Y6RhZn5 (Cmmm)

The starting structure is a calculated one from the Alexandria database (agm006078396).

r2SCAN: meta-GGA DFT (our DFT code), gave the structure
HSE06: hybrid DFT (our DFT code), at the r2SCAN geometry
PBEsol: plane-wave DFT (our DFT code), relaxed for itself
MACE-MPA-0: machine-learned potential, relaxed for itself

Computing times, on virtual CPUs of a shared AMD EPYC server
Method | k-points | One run
r2SCAN (our DFT code) | 7×7×5 | 2.1 min on 1 CPU
r2SCAN (VASP) | 7×7×5 | not given
PBEsol (our DFT code) | 7×7×5 | 85 s on 1 CPU
r2SCAN (our DFT code, second run) | 7×7×5 | 86 s on 1 CPU
HSE06 (our DFT code) | 7×7×5 | 2.1 min on 12 CPUs
HISS (our DFT code) | 7×7×5 | 70 s on 12 CPUs
MACE-MPA-0 | n/a | under 1 s on 1 CPU
One run is the wall time to compute the 12-atom cell from scratch, at fixed geometry with those k-points, plus any analysis of its bands, orbitals and charges, which differs between methods.

HSE06 tends to make a metal's bands too wide and its moments too large, so a GGA is often nearer to measurement. The density of states is a broadened average over interpolated bands, and can be 20% or more from the value at the Fermi level itself.

data_Y6RhZn5
_symmetry_space_group_name_H-M 'Cmmm'
_symmetry_Int_Tables_number 65
_cell_length_a 4.994
_cell_length_b 14.973
_cell_length_c 7.085
_cell_angle_alpha 90
_cell_angle_beta 90
_cell_angle_gamma 90
loop_
_atom_site_label
_atom_site_fract_x
_atom_site_fract_y
_atom_site_fract_z
Zn1 0 0.5 0.5
Zn2 0 0.1727 0
Zn3 0 0.1683 0.5
Y1 0 0 0.2426
Y2 0 0.3376 0.2462
Rh1 0 0.5 0

Property | r2SCAN | HSE06 | PBEsol | MACE-MPA-0
Formation energy (eV/atom) | −0.497 | n/a | −0.446 | −0.456
Volume per atom (Å³) | 22.07 | n/a | 21.32 | 22.33
Bulk modulus (GPa) | n/a | n/a | 74 | 63
Density of states within 0.4 eV of E_F (states/eV per atom) | 0.61 | 0.52 | 0.69 | n/a
Shear modulus (GPa) | n/a | n/a | 36 | 32
Debye temperature from elasticity (K) | n/a | n/a | 288 | 274
Highest phonon at Γ (cm⁻¹) | n/a | n/a | 183 | 149

It has no band gap in r2SCAN. It has none in HSE06 or HISS either.

At 0 K, PBEsol finds no imaginary vibration at the zone centre.